Relaxed structures: PdAu5In2

One point defect at a time was put into PdAu5In2: Pd vacancy; Au vacancy (site 2 of 3); Au vacancy (site 3 of 3). The perfect cell has 32 atoms. Its lattice was held, and the atoms relaxed.

PdAu5In2 (Pbam), relaxed in PBEsol:
{"group": "Pbam", "cell": {"a": 5.869, "b": 11.743, "c": 4.062}, "sites": [["Au", "2c", 0, 0.5, 0], ["Au", "4g", 0.0067, 0.7482, 0], ["Au", "4h", 0.248, 0.3728, 0.5], ["In", "4h", 0.2363, 0.1191, 0.5], ["Pd", "2a", 0, 0, 0]]}

A neutral Pd vacancy in PdAu5In2 (Pbam), 32-atom cell, relaxed in r2SCAN:
{"group": "C2/m", "cell": {"a": 12.021, "b": 8.222, "c": 11.63, "beta": 90.0}, "sites": [["Au", "2c", 0, 0, 0.5], ["Au", "2d", 0, 0.5, 0.5], ["Au", "4i", 0.0071, 0, 0.7503], ["Au", "4i", 0.0082, 0.5, 0.7486], ["Au", "4i", 0.2389, 0, 0.2501], ["Au", "4i", 0.2421, 0.5, 0.2434], ["Au", "4i", 0.2481, 0, 0.0033], ["Au", "8j", 0.122, 0.2526, 0.3733], ["Au", "8j", 0.1258, 0.2484, 0.8741], ["In", "8j", 0.1128, 0.2441, 0.1158], ["In", "8j", 0.135, 0.2507, 0.6205], ["Pd", "2b", 0, 0.5, 0], ["Pd", "4i", 0.2479, 0, 0.5018]]}

A neutral Pd vacancy in PdAu5In2 (Pbam), 32-atom cell, relaxed in PBEsol:
{"group": "C2/m", "cell": {"a": 11.739, "b": 8.124, "c": 11.743, "beta": 90.0}, "sites": [["Au", "2c", 0, 0, 0.5], ["Au", "2d", 0, 0.5, 0.5], ["Au", "4i", 0.0087, 0.5, 0.7505], ["Au", "4i", 0.0088, 0, 0.7501], ["Au", "4i", 0.2388, 0, 0.2504], ["Au", "4i", 0.2407, 0.5, 0.245], ["Au", "4i", 0.2487, 0, 0.0018], ["Au", "8j", 0.1199, 0.2523, 0.3733], ["Au", "8j", 0.1294, 0.2492, 0.8742], ["In", "8j", 0.1118, 0.2423, 0.1151], ["In", "8j", 0.1349, 0.2504, 0.6203], ["Pd", "2b", 0, 0.5, 0], ["Pd", "4i", 0.249, 0, 0.5007]]}

A neutral Au vacancy (site 2 of 3) in PdAu5In2 (Pbam), 32-atom cell, relaxed in r2SCAN:
31
Lattice="-6.0105 0 4.1112 6.0105 0 4.1112 0 11.6298 0" pbc="T T T"
In -1.309 1.455 1.967
Au 1.518 1.514 2.025
Au -1.534 4.305 2.047
In 1.502 4.38 1.998
In -1.644 7.177 2.059
Au 1.443 7.287 2.065
Au -1.444 10.165 2.088
In 1.468 10.266 2.077
Pd 0.068 0.042 4.111
Au -2.917 0.084 4.111
Au 3.122 2.839 4.111
Au -3.035 2.932 4.111
Au 0.064 2.947 4.111
Au 5.922 5.708 4.111
Au -0.086 5.812 4.111
Pd 2.919 5.767 4.111
Pd -3.131 5.857 4.111
Au -0.033 8.7 4.111
Au 2.999 8.723 4.111
Au 5.96 8.673 4.111
Au -3.079 8.789 4.111
Pd -5.917 11.595 4.111
Au 3.113 11.592 4.111
Au -1.444 10.165 6.135
In 1.468 10.266 6.146
Au 1.518 1.514 6.197
Au -1.534 4.305 6.176
In 1.502 4.38 6.224
In -1.644 7.177 6.163
Au 1.443 7.287 6.157
In -1.309 1.455 6.256

A neutral Au vacancy (site 2 of 3) in PdAu5In2 (Pbam), 32-atom cell, relaxed in PBEsol:
31
Lattice="-5.8693 0 4.062 5.8693 0 4.062 0 11.7426 0" pbc="T T T"
In -1.28 1.478 1.939
Au 1.525 1.516 2.011
Au -1.495 4.351 2.019
In 1.458 4.409 1.963
In -1.6 7.251 2.032
Au 1.388 7.346 2.042
In 1.436 10.359 2.044
Au -1.429 10.271 2.061
Au -2.844 0.074 4.062
Pd 0.072 0.052 4.062
Au -2.941 2.949 4.062
Au 3.028 2.892 4.062
Au 0.058 2.963 4.062
Au -0.086 5.846 4.062
Pd 2.846 5.828 4.062
Au 5.778 5.799 4.062
Pd -3.049 5.905 4.062
Au -2.997 8.847 4.062
Au -0.036 8.787 4.062
Au 2.916 8.813 4.062
Au 5.823 8.78 4.062
Pd -5.781 11.72 4.062
Au 3.033 11.715 4.062
Au 1.525 1.516 6.113
Au -1.495 4.351 6.105
In -1.6 7.251 6.093
Au 1.388 7.346 6.082
Au -1.429 10.271 6.063
In 1.436 10.359 6.08
In -1.28 1.478 6.185
In 1.458 4.409 6.162

A neutral Au vacancy (site 3 of 3) in PdAu5In2 (Pbam), 32-atom cell, relaxed in r2SCAN:
31
Lattice="-6.0105 0 4.1112 6.0105 0 4.1112 0 11.6298 0" pbc="T T T"
Au -0.019 8.67 0.023
In -1.395 1.387 2.056
Au 1.507 1.417 2.056
Au -1.442 4.291 2.056
In 1.58 4.756 2.056
In -1.474 7.211 2.056
Au -1.448 10.14 2.056
In 1.426 10.147 2.056
Pd -2.972 5.805 4.029
Au -5.95 2.944 4.125
Au -3.001 2.89 4.145
Au 0.06 2.944 4.097
Au 3.01 2.89 4.078
Au -0.019 8.67 4.088
Au 2.929 8.711 4.066
Au -2.996 11.616 4.065
Au 0.012 5.845 4.155
Pd 3.038 5.805 4.194
Au -3.081 8.711 4.156
Pd 0.005 11.622 4.15
Au 3.015 11.616 4.157
In -1.423 1.388 6.167
Au 1.502 1.495 6.167
Au -1.561 4.315 6.167
In 1.591 4.418 6.167
In -1.794 7.186 6.167
Au 1.537 7.324 6.167
Au -1.544 10.137 6.167
In 1.401 10.216 6.167
Au 0.012 5.845 8.179
Pd 0.005 11.622 8.183

A neutral Au vacancy (site 3 of 3) in PdAu5In2 (Pbam), 32-atom cell, relaxed in PBEsol:
31
Lattice="-5.8693 0 4.062 5.8693 0 4.062 0 11.7426 0" pbc="T T T"
In -1.373 1.402 2.031
Au 1.484 1.447 2.031
Au -1.388 4.352 2.031
In 1.548 4.736 2.031
In -1.43 7.285 2.031
Au -1.445 10.245 2.031
In 1.388 10.252 2.031
Au 2.956 2.927 4.036
Pd -2.898 5.865 3.979
Au 2.867 8.79 4.033
Au -2.936 11.729 4.03
Au -2.913 2.927 4.088
Au -5.813 2.968 4.072
Au 0.056 2.968 4.052
Au 0.017 5.91 4.102
Pd 2.971 5.865 4.145
Au -3.002 8.79 4.091
Au -0.035 8.754 4.052
Au 5.834 8.754 4.073
Pd 0.001 11.728 4.091
Au 2.934 11.729 4.094
In -1.395 1.401 6.093
Au 1.48 1.501 6.093
Au -1.491 4.37 6.093
In 1.549 4.457 6.093
In -1.752 7.257 6.093
Au 1.477 7.387 6.093
Au -1.526 10.247 6.093
In 1.375 10.313 6.093
Au 0.017 5.91 8.084
Pd 0.001 11.728 8.095
